Relaxed structures: BC2As

Biaxial strain was applied to BC2As in the (100) plane. Positive strain is tensile. The atoms and the rest of the lattice relaxed, so that the only stress is the imposed one.

BC2As (Pmm2), -1% biaxial strain in the (100) plane, relaxed in PBEsol (VASP):
{"group": "Pmm2", "cell": {"a": 2.909, "b": 2.939, "c": 4.219}, "sites": [["As", "1d", 0.5, 0.5, 0.3786], ["B", "1c", 0.5, 0, 0.0709], ["C", "1a", 0, 0, 0.8777], ["C", "1b", 0, 0.5, 0.6738]]}

BC2As (Pmm2), +1% biaxial strain in the (100) plane, relaxed in PBEsol (VASP):
{"group": "Pmm2", "cell": {"a": 2.922, "b": 2.968, "c": 4.304}, "sites": [["As", "1d", 0.5, 0.5, 0.6196], ["B", "1b", 0, 0.5, 0.9299], ["C", "1a", 0, 0, 0.1226], ["C", "1c", 0.5, 0, 0.327]]}

BC2As (Pmm2), +2% biaxial strain in the (100) plane, relaxed in PBEsol (VASP):
{"group": "Pmm2", "cell": {"a": 2.915, "b": 2.997, "c": 4.347}, "sites": [["As", "1d", 0.5, 0.5, 0.6189], ["B", "1b", 0, 0.5, 0.9301], ["C", "1a", 0, 0, 0.1228], ["C", "1c", 0.5, 0, 0.3271]]}

BC2As (Pmm2), +2% biaxial strain in the (100) plane, other dimensions held, relaxed in PBEsol (VASP):
{"group": "Pmm2", "cell": {"a": 2.93, "b": 2.997, "c": 4.347}, "sites": [["As", "1d", 0.5, 0.5, 0.6192], ["B", "1b", 0, 0.5, 0.9299], ["C", "1a", 0, 0, 0.1226], ["C", "1c", 0.5, 0, 0.3274]]}
